ScCuSe2 (P2/m)

The starting structure is a calculated one from the Alexandria database (agm002238809).

Method
The geometry is from PBEsol (our DFT code, 420 eV cutoff) under symmetry constraints. Values from the machine-learned potential PET-OMAD-S follow a separate relaxation.

Computing times, on virtual CPUs of a shared AMD EPYC server
Method | k-points | One run
PBEsol (our DFT code) | 5×7×4 | 37 s on 1 CPU
MS1 (VASP) | 5×7×4 | not given
r2SCAN (GPAW) | 5×7×4 | not given
HSE06 (VASP) | 2×3×2 | not given
PET-OMAD-S | n/a | under 1 s on 1 CPU
One run is the wall time to compute the 8-atom cell from scratch, at fixed geometry with those k-points, plus any analysis of its bands, orbitals and charges, which differs between methods. Semilocal runs correct the energies, forces and stresses of HSE06 (VASP) for a coarse k-mesh, and a single run's time leaves them out.

Properties
Property | PBEsol | PET-OMAD-S
Formation energy (eV/atom) | −1.122 | −1.127
Bulk modulus (GPa) | 67 | 66
Shear modulus (GPa) | 35 | 33

Stability
At 0 K, PBEsol finds no imaginary vibration at the zone centre.

Structure
The crystal is monoclinic (P2/m). Its primitive cell in POSCAR format:
ScCuSe2
1.0
6.2327 0 -0.007
0 3.8633 0
-0.101 0 6.6469
Sc Cu Se
2 2 4
Direct
0 0 0
0 0.5 0.5
0.3683 0 0.3397
0.6317 0 0.6603
0.2437 0 0.6778
0.7563 0 0.3222
0.2505 0.5 0.1607
0.7495 0.5 0.8393